BaSrIn2P2 (P-3m1)

This crystal was modelled from BaSrAg2P2 (P-3m1) by replacing Ag by In.

The geometry is from r2SCAN (VASP, 520 eV cutoff) under symmetry constraints. Single-point runs followed with RPA@r2SCAN (VASP). Values from PBEsol (VASP) and the machine-learned potential MACE-MPA-0 follow a separate relaxation.

Computing times, on virtual CPUs of a shared AMD EPYC server
Method | k-points | One run
r2SCAN (VASP) | 10×10×5 | not given
r2SCAN (GPAW) | 10×10×5 | 4.5 min on 8 CPUs
PBEsol (VASP) | 10×10×5 | not given
MS-PBEl (VASP) | 10×10×5 | not given
HSE06 (VASP) | 10×10×6 | not given
B3PW91 (VASP) | 4×4×2 | not given
RPA@r2SCAN (VASP) | n/a | not given
MACE-MPA-0 | n/a | under 1 s on 1 CPU
One run is the wall time to compute the 6-atom cell from scratch, at fixed geometry with those k-points, plus any analysis of its bands, orbitals and charges, which differs between methods. HSE06 (VASP) takes its exact exchange from every second k-point along each axis. Semilocal runs correct the energies, forces and stresses of B3PW91 (VASP) for a coarse k-mesh, and a single run's time leaves them out. The RPA's time for a cell covers about twenty starts of its program, on the primitive cell and several k-meshes, which count as one run.

The cell's proportions changed by 31% as it relaxed. A machine-learned potential finds that this structure, once disturbed, distorts and gains at least 14 meV per atom. The formation energy's elemental references include orthorhombic P. The RPA's numerical error is about 5 meV per atom in a crystal with a clear gap and 15 in one without, or at times three times that, so it doesn't resolve smaller differences.

{"space_group": "P-3m1 (No. 164)", "abc_angstrom": [4.292, 4.292, 11.076], "angles": [90, 90, 120], "sites": [["P", "2d", 0.6667, 0.3333, 0.3286], ["Sr", "1b", 0, 0, 0.5], ["In", "2d", 0.3333, 0.6667, 0.2264], ["Ba", "1a", 0, 0, 0]]}

Sr has 6 P at 3.12 Å.

Property | Method and value
Formation energy (eV/atom) | r2SCAN gives −0.798, PBEsol gives −0.648, RPA@r2SCAN gives −0.742, MACE-MPA-0 gives −0.617
Volume per atom (Å³) | r2SCAN gives 29.45, PBEsol gives 28.39, MACE-MPA-0 gives 29.56
Bulk modulus (GPa) | MACE-MPA-0 gives 38
Shear modulus (GPa) | MACE-MPA-0 gives 21
Debye temperature from elasticity (K) | MACE-MPA-0 gives 225
Highest TO phonon at Γ (cm⁻¹) | MACE-MPA-0 gives 239

It has no band gap in r2SCAN.

At 0 K, local-orbital LDA in the program SIESTA finds no imaginary vibration at the zone centre.